Relaxed structures from a DFT study of P on O's site in Ga2O3 (R-3c)

They can include metastable forms and reference structures, such as a clean host or a free molecule. Learned potentials proposed many of the starting structures, and made any amorphous part.

A periodic cell (Ga32O47P, charge -1), relaxed in r2SCAN:
80
Lattice="-4.9855 -8.6352 0 -9.971 0 0 -4.9855 -2.8784 -8.9624" pbc="T T T"
Ga -14.946 -8.638 -8.676
Ga -9.983 -8.597 -8.69
Ga -12.47 -4.307 -8.652
Ga -7.481 -4.31 -8.697
O -9.011 -10.008 -7.966
O -13.966 -10.073 -7.852
O -11.719 -8.746 -7.871
O -9.219 -7.034 -7.855
O -6.512 -5.753 -7.879
O -14.238 -4.513 -7.935
O -9.203 -4.441 -7.859
O -11.634 -2.732 -7.933
O -6.733 -2.739 -7.87
O -16.68 -8.703 -7.839
O -14.206 -7.087 -7.846
O -11.495 -5.743 -7.817
Ga -5.013 -2.85 -7.122
Ga -12.474 -7.208 -7.015
Ga -7.484 -7.12 -7.013
Ga -9.952 -2.892 -7.016
Ga -17.305 -9.864 -6.459
Ga -12.482 -10.067 -6.428
Ga -9.953 -5.787 -6.439
Ga -14.958 -5.739 -6.434
O -15.589 -10.168 -5.626
O -10.814 -10.133 -5.602
O -13.222 -8.524 -5.595
O -8.247 -8.39 -5.61
O -15.932 -7.191 -5.602
O -10.947 -7.204 -5.601
O -13.232 -6.01 -5.595
O -8.235 -5.873 -5.608
O -5.831 -4.264 -5.61
O -10.604 -4.231 -5.578
P -13.374 -2.879 -5.601
O -8.444 -2.878 -5.602
Ga -9.972 -8.657 -4.775
Ga -14.939 -8.609 -4.765
Ga -12.319 -4.533 -4.753
Ga -7.497 -4.324 -4.78
Ga -12.47 -7.275 -4.187
Ga -7.489 -7.185 -4.188
Ga -9.954 -2.866 -4.185
Ga -5.011 -2.909 -4.083
O -6.509 -8.649 -3.387
O -9.22 -7.304 -3.359
O -11.698 -5.686 -3.365
O -8.98 -4.32 -3.354
O -11.497 -8.642 -3.328
O -14.203 -7.357 -3.348
O -6.737 -5.643 -3.335
O -11.633 -3.021 -3.27
O -6.731 -3.017 -3.337
O -9.206 -1.314 -3.345
O -4.271 -1.243 -3.269
O -4.027 -4.387 -3.241
Ga -2.501 -1.45 -2.554
Ga -9.961 -5.757 -2.53
Ga -5 -5.797 -2.518
Ga -7.481 -1.449 -2.51
Ga -14.968 -8.655 -1.951
Ga -9.974 -8.627 -1.922
Ga -12.488 -4.31 -1.937
Ga -7.478 -4.331 -1.946
O -5.763 -7.077 -1.156
O -13.232 -8.781 -1.125
O -8.232 -8.747 -1.109
O -10.737 -7.056 -1.123
O -13.428 -5.758 -1.122
O -8.467 -5.759 -1.121
O -10.735 -4.465 -1.122
O -5.76 -4.442 -1.089
O -8.232 -2.772 -1.135
O -3.265 -2.738 -1.12
O -10.965 -1.436 -1.128
O -5.98 -1.445 -1.113
Ga -12.487 -7.206 -0.309
Ga -7.478 -7.187 -0.3
Ga -9.972 -2.892 -0.32
Ga -4.998 -2.861 -0.293

A periodic cell (Ga32O47P, charge +1), relaxed in r2SCAN:
80
Lattice="-4.9855 -8.6352 0 -9.971 0 0 -4.9855 -2.8784 -8.9624" pbc="T T T"
Ga -12.528 -4.458 -8.758
Ga -10.061 -8.564 -8.722
Ga -7.513 -4.314 -8.706
Ga -14.982 -8.668 -8.631
O -9.118 -9.997 -8.07
O -11.756 -8.772 -7.851
O -9.236 -7.033 -7.86
O -6.529 -5.735 -7.862
O -14.274 -4.551 -7.947
O -9.234 -4.437 -7.858
O -6.766 -2.745 -7.88
O -14.012 -10.119 -7.834
O -16.733 -8.767 -7.779
O -14.232 -7.111 -7.824
O -11.504 -5.799 -7.841
O -11.864 -3.045 -7.594
Ga -5.028 -2.825 -7.186
Ga -12.491 -7.219 -7
Ga -7.511 -7.088 -7.04
Ga -9.905 -2.926 -6.923
Ga -12.443 -10.077 -6.43
Ga -14.944 -5.756 -6.433
Ga -9.962 -5.787 -6.428
P -12.952 -2.979 -6.259
Ga -17.171 -9.609 -6.117
O -10.682 -10.227 -5.61
O -15.491 -10.145 -5.561
O -13.157 -8.53 -5.567
O -8.295 -8.298 -5.551
O -15.926 -7.202 -5.599
O -10.936 -7.208 -5.585
O -13.216 -5.97 -5.582
O -8.213 -5.847 -5.614
O -5.711 -4.176 -5.597
O -8.395 -2.87 -5.576
O -10.559 -4.237 -5.514
Ga -7.465 -4.322 -4.791
Ga -9.994 -8.651 -4.747
Ga -14.861 -8.559 -4.709
Ga -12.344 -4.448 -4.703
Ga -12.431 -7.227 -4.18
Ga -7.494 -7.146 -4.145
Ga -9.911 -2.871 -4.118
Ga -5.101 -2.908 -4.149
O -4.189 -1.372 -3.473
O -6.515 -8.642 -3.413
O -6.712 -5.599 -3.369
O -3.999 -4.288 -3.414
O -11.457 -8.651 -3.332
O -14.166 -7.326 -3.332
O -9.237 -7.323 -3.294
O -11.7 -5.658 -3.333
O -8.974 -4.335 -3.322
O -11.658 -3.014 -3.325
O -6.766 -3.001 -3.342
O -9.203 -1.286 -3.307
Ga -4.973 -5.743 -2.56
Ga -2.496 -1.435 -2.552
Ga -9.975 -5.75 -2.493
Ga -7.486 -1.431 -2.525
Ga -14.974 -8.634 -1.912
Ga -10.012 -8.6 -1.9
Ga -12.474 -4.277 -1.944
Ga -7.504 -4.346 -1.948
O -8.27 -8.775 -1.151
O -5.817 -7.056 -1.205
O -13.475 -5.69 -1.184
O -13.22 -8.779 -1.089
O -8.501 -5.775 -1.105
O -10.764 -4.483 -1.095
O -5.764 -4.426 -1.139
O -8.271 -2.789 -1.15
O -3.279 -2.733 -1.138
O -10.988 -1.438 -1.137
O -5.984 -1.442 -1.115
O -10.819 -7.105 -1.003
Ga -7.511 -7.207 -0.314
Ga -12.605 -7.132 -0.289
Ga -10.021 -2.912 -0.312
Ga -4.998 -2.865 -0.29

A periodic cell (Ga32O47P, charge +3), relaxed in r2SCAN:
80
Lattice="-4.9855 -8.6352 0 -9.971 0 0 -4.9855 -2.8784 -8.9624" pbc="T T T"
Ga -14.962 -8.609 -8.69
Ga -9.982 -8.618 -8.641
Ga -12.474 -4.303 -8.63
Ga -7.513 -4.327 -8.586
O -13.966 -10.054 -7.903
O -16.707 -8.67 -7.886
O -14.222 -7.048 -7.878
O -9.233 -7.024 -7.871
O -9.244 -4.436 -7.852
O -6.784 -2.734 -7.855
O -8.983 -10.071 -7.79
O -11.7 -8.779 -7.821
O -11.503 -5.739 -7.827
O -6.489 -5.726 -7.837
O -11.702 -2.709 -7.841
O -14.169 -4.387 -7.731
Ga -9.95 -2.846 -7.067
Ga -5.08 -2.846 -7.13
Ga -12.478 -7.216 -7.046
Ga -7.517 -7.115 -7.015
Ga -17.306 -9.865 -6.536
Ga -12.455 -10.079 -6.426
Ga -14.989 -5.783 -6.449
Ga -10 -5.732 -6.446
O -15.508 -10.122 -5.708
O -10.636 -10.298 -5.589
O -13.163 -8.542 -5.576
O -8.264 -8.387 -5.644
O -15.951 -7.19 -5.593
O -10.972 -7.174 -5.594
O -13.29 -6.041 -5.631
O -8.269 -5.871 -5.621
O -10.745 -4.172 -5.581
O -5.717 -4.192 -5.593
O -8.407 -2.916 -5.638
Ga -9.981 -8.614 -4.869
Ga -14.918 -8.59 -4.769
Ga -12.476 -4.652 -4.828
Ga -7.526 -4.379 -4.777
P -12.771 -2.427 -4.71
Ga -9.833 -2.831 -4.282
Ga -12.437 -7.319 -4.161
Ga -7.492 -7.206 -4.19
Ga -5.198 -3.121 -4.099
O -3.895 -1.689 -3.727
O -11.668 -2.683 -3.525
O -11.381 -8.734 -3.366
O -11.758 -5.639 -3.352
O -6.762 -5.631 -3.363
O -9.025 -4.308 -3.379
O -6.508 -8.617 -3.348
O -14.174 -7.353 -3.335
O -9.241 -7.408 -3.35
O -4.063 -4.409 -3.264
O -6.824 -3.031 -3.315
O -9.191 -1.301 -3.341
Ga -9.986 -5.734 -2.575
Ga -5.06 -5.827 -2.485
Ga -7.49 -1.446 -2.478
Ga -2.412 -1.301 -2.296
Ga -14.914 -8.626 -1.949
Ga -10.056 -8.517 -1.855
Ga -12.565 -4.389 -1.854
Ga -7.516 -4.319 -1.91
O -10.782 -4.387 -1.205
O -3.235 -2.727 -1.151
O -5.925 -1.433 -1.161
O -13.198 -8.774 -1.102
O -8.308 -8.755 -1.129
O -5.764 -7.093 -1.101
O -10.796 -6.985 -1.126
O -13.505 -5.803 -1.068
O -8.509 -5.753 -1.145
O -5.784 -4.454 -1.097
O -8.244 -2.731 -1.079
O -10.925 -1.386 -1.048
Ga -12.5 -7.205 -0.286
Ga -7.505 -7.166 -0.303
Ga -9.983 -2.889 -0.313
Ga -5.007 -2.884 -0.304

A periodic cell (Ga32O47P, atomic moments summing to 0.7 μB), relaxed in r2SCAN:
80
Lattice="-4.9855 -8.6352 0 -9.971 0 0 -4.9855 -2.8784 -8.9624" pbc="T T T"
Ga -14.94 -8.624 -8.683
Ga -9.988 -8.606 -8.688
Ga -12.466 -4.303 -8.657
Ga -7.49 -4.31 -8.698
O -13.978 -10.068 -7.859
O -9.014 -10.027 -7.932
O -11.72 -8.75 -7.858
O -16.685 -8.682 -7.878
O -9.216 -7.041 -7.861
O -6.493 -5.725 -7.86
O -9.207 -4.445 -7.861
O -11.643 -2.732 -7.915
O -6.764 -2.733 -7.873
O -14.204 -7.057 -7.844
O -11.491 -5.739 -7.822
O -14.211 -4.433 -7.841
Ga -5.069 -2.807 -7.084
Ga -12.47 -7.198 -7.016
Ga -7.481 -7.109 -7.025
Ga -9.948 -2.895 -7.017
Ga -17.275 -9.84 -6.498
Ga -12.505 -10.059 -6.432
Ga -9.954 -5.788 -6.446
Ga -14.95 -5.733 -6.415
O -15.585 -10.157 -5.632
O -10.805 -10.175 -5.607
O -13.22 -8.514 -5.595
O -8.241 -8.411 -5.623
O -15.931 -7.187 -5.606
O -10.946 -7.208 -5.599
O -13.225 -5.985 -5.582
O -8.234 -5.884 -5.611
O -10.605 -4.239 -5.57
O -5.823 -4.223 -5.599
P -13.303 -2.88 -5.606
O -8.448 -2.878 -5.602
Ga -9.965 -8.663 -4.794
Ga -14.938 -8.604 -4.756
Ga -7.523 -4.335 -4.777
Ga -12.293 -4.554 -4.702
Ga -12.467 -7.284 -4.179
Ga -7.484 -7.195 -4.188
Ga -9.949 -2.862 -4.182
Ga -5.073 -2.954 -4.12
O -6.507 -8.654 -3.384
O -9.217 -7.336 -3.362
O -4.237 -1.328 -3.37
O -11.477 -8.669 -3.348
O -14.2 -7.348 -3.344
O -11.704 -5.71 -3.324
O -6.737 -5.639 -3.349
O -4.028 -4.365 -3.275
O -8.994 -4.327 -3.348
O -11.64 -3.027 -3.284
O -6.766 -3.021 -3.335
O -9.208 -1.309 -3.343
Ga -9.956 -5.774 -2.525
Ga -5.004 -5.786 -2.519
Ga -2.493 -1.456 -2.545
Ga -7.49 -1.446 -2.508
Ga -14.969 -8.646 -1.946
Ga -9.976 -8.637 -1.948
Ga -12.481 -4.315 -1.912
Ga -7.49 -4.321 -1.938
O -13.228 -8.777 -1.125
O -8.239 -8.764 -1.142
O -10.73 -7.068 -1.123
O -5.765 -7.076 -1.143
O -13.447 -5.759 -1.122
O -8.466 -5.759 -1.123
O -10.727 -4.454 -1.121
O -5.763 -4.441 -1.104
O -8.239 -2.754 -1.103
O -3.259 -2.742 -1.119
O -10.955 -1.432 -1.113
O -5.969 -1.448 -1.131
Ga -12.48 -7.203 -0.327
Ga -7.489 -7.194 -0.309
Ga -9.977 -2.88 -0.3
Ga -4.998 -2.868 -0.299

A periodic cell (Ga32O47P, charge +2, atomic moments summing to 0.8 μB), relaxed in r2SCAN:
80
Lattice="-4.9855 -8.6352 0 -9.971 0 0 -4.9855 -2.8784 -8.9624" pbc="T T T"
Ga -14.956 -8.632 -8.7
Ga -9.97 -8.635 -8.651
Ga -7.485 -4.316 -8.658
Ga -12.468 -4.318 -8.638
O -13.971 -10.055 -7.866
O -16.692 -8.714 -7.885
O -14.225 -7.057 -7.896
O -9.178 -7.059 -7.873
O -9.204 -4.461 -7.887
O -8.982 -10.089 -7.785
O -11.693 -8.789 -7.819
O -11.497 -5.746 -7.786
O -6.463 -5.718 -7.85
O -11.695 -2.736 -7.823
O -6.769 -2.739 -7.847
O -14.152 -4.38 -7.712
Ga -12.483 -7.243 -7.062
Ga -9.921 -2.884 -7.076
Ga -5.092 -2.85 -7.072
Ga -7.438 -7.146 -7.025
Ga -17.36 -9.904 -6.531
Ga -9.869 -5.833 -6.501
Ga -12.443 -10.073 -6.409
Ga -14.972 -5.739 -6.44
O -15.6 -10.182 -5.665
O -10.659 -10.242 -5.581
O -13.206 -8.562 -5.578
O -8.23 -8.431 -5.624
O -15.922 -7.187 -5.612
O -10.942 -7.185 -5.597
O -13.276 -6.103 -5.646
O -8.167 -5.873 -5.629
O -10.492 -4.252 -5.628
O -5.666 -4.145 -5.561
O -8.391 -2.887 -5.617
Ga -12.15 -4.836 -5.073
P -12.836 -2.796 -4.87
Ga -14.959 -8.612 -4.768
Ga -9.95 -8.622 -4.777
Ga -7.46 -4.33 -4.771
Ga -9.853 -2.84 -4.259
Ga -12.498 -7.327 -4.154
Ga -7.491 -7.17 -4.194
Ga -5.11 -2.89 -4.02
O -11.825 -2.715 -3.563
O -6.52 -8.591 -3.355
O -9.237 -7.303 -3.369
O -11.757 -5.635 -3.398
O -6.757 -5.603 -3.354
O -9.023 -4.292 -3.358
O -11.492 -8.673 -3.338
O -14.221 -7.335 -3.337
O -6.807 -2.997 -3.31
O -9.24 -1.301 -3.34
O -4.264 -1.266 -3.309
O -4.115 -4.301 -3.186
Ga -9.997 -5.736 -2.559
Ga -5.055 -5.783 -2.497
Ga -7.527 -1.428 -2.474
Ga -2.538 -1.285 -2.413
Ga -14.973 -8.617 -1.944
Ga -10.021 -8.602 -1.93
Ga -12.583 -4.359 -1.94
Ga -7.517 -4.303 -1.913
O -10.807 -4.405 -1.224
O -13.248 -8.771 -1.096
O -8.281 -8.725 -1.093
O -5.769 -7.067 -1.096
O -10.765 -7.037 -1.136
O -13.486 -5.798 -1.087
O -8.501 -5.74 -1.126
O -5.799 -4.445 -1.058
O -8.27 -2.73 -1.077
O -3.237 -2.724 -1.141
O -10.966 -1.412 -1.106
O -5.993 -1.427 -1.098
Ga -12.478 -7.217 -0.316
Ga -7.507 -7.165 -0.289
Ga -10.01 -2.9 -0.327
Ga -4.995 -2.868 -0.323

A periodic cell (Ga32O47P, charge +5), relaxed in r2SCAN:
80
Lattice="-4.9855 -8.6352 0 -9.971 0 0 -4.9855 -2.8784 -8.9624" pbc="T T T"
Ga -10.017 -8.629 -8.692
Ga -12.466 -4.365 -8.683
Ga -14.971 -8.629 -8.648
Ga -7.517 -4.37 -8.474
O -9.09 -10.172 -7.954
O -16.767 -8.776 -7.91
O -11.672 -2.788 -7.908
O -14.035 -10.06 -7.793
O -11.72 -8.799 -7.848
O -14.221 -7.064 -7.826
O -9.214 -7.118 -7.817
O -11.482 -5.776 -7.849
O -6.467 -5.761 -7.799
O -9.254 -4.499 -7.812
O -14.161 -4.412 -7.77
O -6.835 -2.747 -7.828
Ga -9.961 -2.915 -7.059
Ga -5.137 -2.914 -7.129
Ga -12.464 -7.21 -7.043
Ga -7.463 -7.201 -7.031
Ga -17.569 -10.178 -6.819
Ga -12.47 -10.064 -6.424
Ga -14.94 -5.772 -6.406
Ga -9.988 -5.766 -6.429
O -10.642 -10.259 -5.611
O -13.155 -8.499 -5.59
O -15.958 -7.192 -5.563
O -10.962 -7.172 -5.587
O -13.216 -5.907 -5.583
O -8.241 -5.903 -5.616
O -5.684 -4.154 -5.606
O -10.753 -4.13 -5.586
O -8.493 -2.866 -5.606
O -15.833 -10.022 -5.494
O -8.212 -8.601 -5.543
Ga -10.023 -8.606 -4.812
Ga -14.846 -8.541 -4.794
Ga -7.487 -4.331 -4.792
Ga -12.383 -4.482 -4.706
P -17.367 -10.086 -4.614
Ga -12.434 -7.229 -4.169
Ga -7.525 -7.114 -4.198
Ga -9.852 -2.871 -4.177
Ga -5.098 -2.941 -4.157
O -6.803 -8.89 -3.556
O -11.751 -2.703 -3.605
O -3.883 -1.496 -3.65
O -11.411 -8.689 -3.369
O -14.219 -7.358 -3.35
O -9.224 -7.379 -3.353
O -6.73 -5.612 -3.382
O -8.992 -4.329 -3.366
O -3.939 -4.282 -3.422
O -6.766 -3.023 -3.369
O -11.714 -5.613 -3.307
O -9.236 -1.268 -3.344
Ga -5.021 -5.773 -2.567
Ga -9.945 -5.751 -2.527
Ga -7.469 -1.463 -2.533
Ga -2.513 -1.447 -2.121
Ga -14.869 -8.657 -1.869
Ga -10.029 -8.56 -1.882
Ga -7.498 -4.329 -1.914
Ga -12.516 -4.416 -1.834
O -5.82 -7.141 -1.211
O -13.53 -5.817 -1.154
O -5.738 -4.477 -1.151
O -10.757 -4.403 -1.16
O -5.903 -1.477 -1.197
O -13.151 -8.802 -1.141
O -8.331 -8.782 -1.053
O -10.742 -7.009 -1.137
O -8.492 -5.759 -1.11
O -3.237 -2.824 -1.055
O -8.241 -2.747 -1.108
O -10.926 -1.405 -1.043
Ga -12.468 -7.2 -0.451
Ga -7.514 -7.191 -0.298
Ga -9.962 -2.903 -0.27
Ga -5.021 -2.915 -0.279

A periodic cell (Ga32O47P, charge +4, atomic moments summing to 0.7 μB), relaxed in r2SCAN:
80
Lattice="-4.9855 -8.6352 0 -9.971 0 0 -4.9855 -2.8784 -8.9624" pbc="T T T"
Ga -14.966 -8.632 -8.663
Ga -10.016 -8.621 -8.689
Ga -12.471 -4.329 -8.648
Ga -7.534 -4.351 -8.457
O -9.083 -10.148 -7.9
O -16.75 -8.737 -7.901
O -14.225 -7.072 -7.85
O -9.254 -7.054 -7.883
O -14.027 -10.067 -7.8
O -11.717 -8.8 -7.842
O -11.504 -5.75 -7.84
O -6.482 -5.757 -7.818
O -9.276 -4.453 -7.824
O -14.188 -4.439 -7.798
O -11.737 -2.726 -7.814
O -6.804 -2.746 -7.829
Ga -7.525 -7.16 -7.066
Ga -5.104 -2.934 -7.104
Ga -12.471 -7.213 -7.041
Ga -9.996 -2.882 -7.009
Ga -17.599 -9.989 -6.711
Ga -12.449 -10.088 -6.418
Ga -14.965 -5.81 -6.425
Ga -9.996 -5.738 -6.428
O -8.357 -8.384 -5.731
O -10.62 -10.282 -5.598
O -13.138 -8.532 -5.586
O -15.956 -7.234 -5.58
O -10.98 -7.157 -5.604
O -13.259 -5.994 -5.596
O -8.238 -5.848 -5.639
O -5.689 -4.193 -5.611
O -10.707 -4.15 -5.566
O -8.43 -2.889 -5.597
O -15.669 -10.141 -5.467
Ga -10.027 -8.597 -4.851
Ga -12.509 -4.425 -4.882
Ga -14.828 -8.563 -4.793
Ga -7.453 -4.343 -4.775
P -12.282 -1.615 -4.53
Ga -7.553 -7.145 -4.281
Ga -12.431 -7.209 -4.169
Ga -5.04 -2.991 -4.165
Ga -9.79 -2.892 -4.182
O -6.795 -8.92 -3.637
O -3.844 -1.532 -3.64
O -11.673 -2.721 -3.501
O -11.404 -8.69 -3.376
O -9.232 -7.378 -3.365
O -6.747 -5.666 -3.388
O -11.732 -5.58 -3.368
O -6.722 -3.038 -3.358
O -14.221 -7.384 -3.338
O -8.964 -4.34 -3.346
O -3.997 -4.349 -3.326
O -9.2 -1.285 -3.31
Ga -9.98 -5.743 -2.551
Ga -5.048 -5.805 -2.544
Ga -7.441 -1.475 -2.522
Ga -2.522 -1.419 -2.1
Ga -14.836 -8.665 -1.858
Ga -10.035 -8.54 -1.898
Ga -12.542 -4.425 -1.894
Ga -7.505 -4.338 -1.915
O -5.812 -7.155 -1.193
O -10.776 -4.401 -1.182
O -5.905 -1.449 -1.178
O -13.133 -8.796 -1.108
O -8.333 -8.753 -1.064
O -10.759 -7.005 -1.134
O -13.523 -5.83 -1.123
O -8.502 -5.767 -1.114
O -5.769 -4.487 -1.132
O -3.24 -2.812 -1.064
O -8.23 -2.746 -1.106
O -10.926 -1.389 -1.05
Ga -12.464 -7.198 -0.377
Ga -7.512 -7.181 -0.286
Ga -9.966 -2.905 -0.296
Ga -5.032 -2.907 -0.291

A periodic cell (Ga32O47P, charge +7), relaxed in r2SCAN:
80
Lattice="-4.9855 -8.6352 0 -9.971 0 0 -4.9855 -2.8784 -8.9624" pbc="T T T"
Ga -10.021 -8.658 -8.687
Ga -14.926 -8.611 -8.705
Ga -12.464 -4.368 -8.689
Ga -7.504 -4.324 -8.446
O -16.726 -8.595 -8.027
O -9.026 -10.167 -7.945
O -11.664 -2.764 -7.911
O -14.062 -10.061 -7.798
O -11.728 -8.809 -7.85
O -9.226 -7.17 -7.759
O -14.219 -7.054 -7.843
O -11.481 -5.778 -7.839
O -6.425 -5.692 -7.811
O -9.236 -4.55 -7.805
O -14.134 -4.401 -7.76
O -6.811 -2.722 -7.827
Ga -12.472 -7.223 -7.063
Ga -7.452 -7.07 -7.118
Ga -9.938 -2.965 -7.128
Ga -5.1 -2.898 -7.143
Ga -17.388 -9.948 -7.006
Ga -12.475 -10.081 -6.441
Ga -14.931 -5.767 -6.418
Ga -10.015 -5.793 -6.421
O -10.634 -10.293 -5.594
O -13.171 -8.531 -5.607
O -16.027 -7.232 -5.579
O -10.978 -7.199 -5.581
O -13.235 -5.958 -5.583
O -8.243 -5.935 -5.626
O -5.686 -4.164 -5.613
O -10.795 -4.128 -5.581
O -8.537 -2.874 -5.642
O -16.11 -10.022 -5.516
O -8.229 -9.041 -5.511
Ga -10.085 -8.64 -4.804
Ga -14.845 -8.524 -4.83
Ga -7.489 -4.305 -4.818
Ga -12.389 -4.572 -4.691
P -7.358 -9.871 -4.41
Ga -12.453 -7.27 -4.168
Ga -7.51 -7.006 -4.162
Ga -9.873 -2.93 -4.198
Ga -5.114 -2.977 -4.141
O -11.795 -2.612 -3.662
O -3.84 -1.518 -3.592
O -6.792 -8.753 -3.456
O -11.427 -8.71 -3.356
O -14.237 -7.368 -3.367
O -9.211 -7.426 -3.418
O -6.697 -5.558 -3.382
O -8.984 -4.364 -3.407
O -3.911 -4.28 -3.434
O -6.788 -3.013 -3.383
O -9.309 -1.279 -3.431
O -11.716 -5.656 -3.3
Ga -9.937 -5.775 -2.56
Ga -5.006 -5.774 -2.559
Ga -7.516 -1.477 -2.552
Ga -2.572 -1.553 -2.021
Ga -14.926 -8.664 -1.907
Ga -10.04 -8.589 -1.87
Ga -7.488 -4.328 -1.919
Ga -12.491 -4.465 -1.8
O -13.199 -8.846 -1.182
O -5.813 -7.138 -1.203
O -10.742 -7.019 -1.16
O -13.541 -5.842 -1.169
O -8.485 -5.783 -1.151
O -10.719 -4.381 -1.226
O -5.918 -1.489 -1.179
O -5.735 -4.489 -1.144
O -8.243 -2.752 -1.133
O -10.94 -1.417 -1.059
O -8.344 -8.807 -1.031
O -3.247 -2.915 -0.989
Ga -12.49 -7.255 -0.581
Ga -7.503 -7.193 -0.313
Ga -9.949 -2.896 -0.291
Ga -5.047 -2.94 -0.27

A periodic cell (Ga32O47P, charge +6, atomic moments summing to 0.6 μB), relaxed in r2SCAN:
80
Lattice="-4.9855 -8.6352 0 -9.971 0 0 -4.9855 -2.8784 -8.9624" pbc="T T T"
Ga -14.946 -8.62 -8.687
Ga -10.018 -8.648 -8.693
Ga -12.465 -4.368 -8.689
Ga -7.508 -4.343 -8.466
O -16.746 -8.677 -7.986
O -9.052 -10.169 -7.946
O -11.725 -8.807 -7.851
O -11.666 -2.775 -7.916
O -14.053 -10.064 -7.795
O -9.217 -7.15 -7.79
O -14.221 -7.06 -7.838
O -11.48 -5.78 -7.849
O -6.443 -5.722 -7.81
O -9.241 -4.534 -7.81
O -14.145 -4.409 -7.765
O -6.819 -2.734 -7.824
Ga -12.471 -7.22 -7.058
Ga -7.449 -7.127 -7.087
Ga -9.946 -2.952 -7.101
Ga -5.11 -2.907 -7.134
Ga -17.455 -10.037 -6.929
Ga -12.475 -10.076 -6.431
Ga -14.933 -5.772 -6.413
Ga -10.004 -5.786 -6.427
O -10.64 -10.276 -5.605
O -13.175 -8.519 -5.603
O -15.994 -7.213 -5.577
O -10.972 -7.191 -5.589
O -13.223 -5.931 -5.585
O -8.245 -5.944 -5.62
O -5.694 -4.164 -5.614
O -10.773 -4.128 -5.591
O -8.523 -2.874 -5.623
O -16.013 -10.007 -5.524
O -8.205 -8.829 -5.519
Ga -10.062 -8.626 -4.806
Ga -14.859 -8.545 -4.816
Ga -7.494 -4.332 -4.808
Ga -12.397 -4.507 -4.709
P -17.387 -9.998 -4.525
Ga -12.452 -7.243 -4.175
Ga -7.511 -7.082 -4.175
Ga -5.11 -2.965 -4.158
Ga -9.87 -2.915 -4.182
O -11.765 -2.669 -3.615
O -3.883 -1.517 -3.614
O -6.814 -8.849 -3.504
O -11.428 -8.698 -3.367
O -14.237 -7.369 -3.365
O -9.221 -7.411 -3.39
O -6.718 -5.596 -3.385
O -8.988 -4.357 -3.391
O -3.934 -4.287 -3.43
O -6.782 -3.025 -3.381
O -9.279 -1.28 -3.4
O -11.718 -5.628 -3.315
Ga -5.015 -5.777 -2.567
Ga -7.497 -1.474 -2.55
Ga -9.947 -5.769 -2.549
Ga -2.531 -1.492 -2.078
Ga -14.9 -8.664 -1.896
Ga -10.033 -8.583 -1.882
Ga -7.494 -4.332 -1.921
Ga -12.507 -4.432 -1.832
O -13.177 -8.826 -1.168
O -5.815 -7.142 -1.207
O -10.739 -7.018 -1.157
O -13.535 -5.828 -1.169
O -10.739 -4.395 -1.197
O -5.914 -1.485 -1.191
O -8.489 -5.776 -1.134
O -5.737 -4.486 -1.149
O -8.243 -2.752 -1.126
O -8.338 -8.796 -1.038
O -3.24 -2.863 -1.029
O -10.929 -1.408 -1.044
Ga -12.478 -7.228 -0.534
Ga -7.507 -7.194 -0.306
Ga -9.956 -2.901 -0.283
Ga -5.032 -2.93 -0.282

A periodic cell (Ga32O47P, charge +7), relaxed in r2SCAN:
80
Lattice="-4.9855 -8.6352 0 -9.971 0 0 -4.9855 -2.8784 -8.9624" pbc="T T T"
Ga -14.943 -8.63 -8.678
Ga -9.918 -8.626 -8.612
Ga -7.552 -4.353 -8.639
Ga -12.483 -4.346 -8.614
Ga -5.042 -2.872 -8.33
O -11.708 -8.734 -7.978
O -14.014 -10.121 -7.923
O -16.694 -8.72 -7.888
O -14.182 -7.041 -7.896
O -6.491 -5.708 -7.862
O -14.197 -4.454 -7.874
O -6.821 -2.754 -7.93
O -8.958 -10.102 -7.806
O -9.216 -7.068 -7.803
O -11.498 -5.727 -7.828
O -9.241 -4.451 -7.815
O -11.732 -2.771 -7.839
Ga -12.466 -7.21 -7.06
Ga -7.44 -7.141 -7.029
Ga -10.009 -2.884 -7.008
Ga -12.609 -10.055 -6.597
Ga -17.365 -9.947 -6.557
Ga -14.908 -5.72 -6.489
Ga -9.988 -5.729 -6.32
O -10.869 -10.063 -5.766
O -13.215 -8.493 -5.681
O -15.727 -10.21 -5.643
O -8.224 -8.548 -5.611
O -10.988 -7.174 -5.63
O -15.927 -7.126 -5.629
O -8.242 -5.936 -5.589
O -13.226 -5.828 -5.621
O -10.757 -4.171 -5.558
O -5.654 -3.955 -5.594
O -8.434 -2.907 -5.634
Ga -14.945 -8.616 -4.912
Ga -9.941 -8.502 -4.86
P -5.525 -2.613 -4.89
Ga -7.583 -4.404 -4.779
Ga -12.386 -4.472 -4.614
Ga -12.43 -7.275 -4.228
Ga -7.41 -7.217 -4.194
Ga -9.944 -2.871 -4.215
O -4.243 -2.1 -4.195
O -6.514 -2.84 -3.674
O -11.362 -8.7 -3.396
O -6.433 -8.665 -3.414
O -14.145 -7.377 -3.416
O -9.158 -7.433 -3.384
O -6.682 -5.601 -3.35
O -8.913 -4.301 -3.354
O -11.678 -3.031 -3.359
O -9.14 -1.33 -3.42
O -11.653 -5.724 -3.334
O -3.917 -4.468 -3.313
Ga -4.935 -5.886 -2.559
Ga -9.911 -5.789 -2.582
Ga -4.779 -3.021 -2.503
Ga -2.206 -1.458 -2.456
Ga -7.464 -1.41 -2.54
Ga -14.844 -8.662 -2.153
Ga -9.958 -8.533 -1.913
Ga -12.369 -4.461 -1.88
Ga -7.52 -4.429 -1.875
O -5.683 -1.615 -1.44
O -8.201 -8.884 -1.255
O -5.691 -4.3 -1.284
O -8.472 -5.845 -1.169
O -10.651 -4.47 -1.153
O -3.291 -2.821 -1.237
O -8.106 -2.745 -1.19
O -13.181 -8.805 -1.081
O -10.722 -7.061 -1.122
O -13.48 -5.798 -1.083
O -10.809 -1.381 -1.053
O -5.652 -7.223 -1.041
Ga -7.494 -7.247 -0.388
Ga -12.421 -7.192 -0.33
Ga -9.901 -2.937 -0.344
Ga -5.012 -2.893 -0.019
